Orthorhombic NbAu2 from first principles

This crystal was derived from NbPd2 (Immm) by replacing Pd by Au.

Our DFT code relaxed the cell in r2SCAN, with our DFT code's soft PAW datasets, plane waves to 500 eV, Gaussian smearing of 0.1 eV. A copy was also relaxed with the hybrid HSE06 (our DFT code).

Computing times, on virtual CPUs of a shared AMD EPYC server
Method | k-points | One run
r2SCAN (our DFT code) | 13×13×13 | 53 s on 1 CPU
SCAN (VASP) | 13×13×13 | not given
HSE06 (our DFT code) | 11×11×11 | 31 s on 6 CPUs
PBEsol+DMFT (w2dynamics) | 14×14×14 | not given
One run is the wall time to compute the 3-atom cell from scratch, at fixed geometry with those k-points, plus any analysis of its bands, orbitals and charges, which differs between methods. DMFT's k-points and times are for primitive cells, which can have fewer atoms, and one run covers its bands and all the iterations of its loop.

The plasma energy is the unscreened one, from the bands' slopes on the Fermi surface, which was sampled on a fine grid of its own, and not on the k-mesh. It is not the plasmon's energy, which is shifted by transitions between bands. Among metals that have been measured, Drude fits to optical data mostly come within 10% of such values for simple and noble metals. They are up to about 40% lower for transition metals and their compounds, and lower still for strongly correlated ones. The mean over directions is a root mean square. Spin-orbit coupling can matter with Au: in tests on metals with 5d elements, it lowered the plasma energy by 5% typically and 17% at most. The product ρλ of resistivity and mean free path follows from the Fermi surface alone, which was sampled on a fine grid of its own, and not on the k-mesh. It assumes one mean free path λ for all electrons, and gives neither ρ nor λ by itself. The smaller it is, the less resistivity a thin film's or wire's surfaces add. As a guide to real films it is rough: among metals that have been measured, fits to resistivity against thickness match it for some, and are larger for most, at times tenfold. The mean over directions is a harmonic one. Spin-orbit coupling can matter with Au: in tests on W and Pt, it raised ρλ by 10 to 25%. HSE06 tends to make a metal's bands too wide and its moments too large, so a GGA is often nearer to measurement.

data_NbAu2
_symmetry_space_group_name_H-M 'Immm'
_symmetry_Int_Tables_number 71
_cell_length_a 2.916
_cell_length_b 4.167
_cell_length_c 8.516
_cell_angle_alpha 90
_cell_angle_beta 90
_cell_angle_gamma 90
loop_
_atom_site_label
_atom_site_fract_x
_atom_site_fract_y
_atom_site_fract_z
Nb1 0 0 0
Au1 0 0 0.3349

At 0 K, r2SCAN finds no imaginary vibration at the zone centre, though the machine-learned potential PET-MAD-S 1.6 finds it unstable, with imaginary vibration in a supercell of 48 atoms (down to 35i cm⁻¹).

Property | Method and value
Formation energy (eV/atom) | r2SCAN gives −0.128, HSE06 gives −0.100
Volume per atom (Å³) | r2SCAN gives 17.25, HSE06 gives 17.10
Drude plasma energy (mean over directions), in eV | r2SCAN gives 4.36
Resistivity times mean free path, ρλ (mean over directions), in 10⁻¹⁶ Ω m² | r2SCAN gives 16.8

It has no band gap in r2SCAN, and the states at the Fermi level are mainly Nb d. It has none in HSE06 either. SCAN in the program VASP disagrees on the formation energy, giving −0.254 eV/atom. Dynamical mean-field theory (PBEsol+DMFT in w2dynamics; U = 3 eV and J = 0.48 eV on Nb d) describes the paramagnet at 600 K. Such results depend on U and J. The paramagnet is a Fermi liquid. It has a mass enhancement of 1.1 and no large unscreened d moment.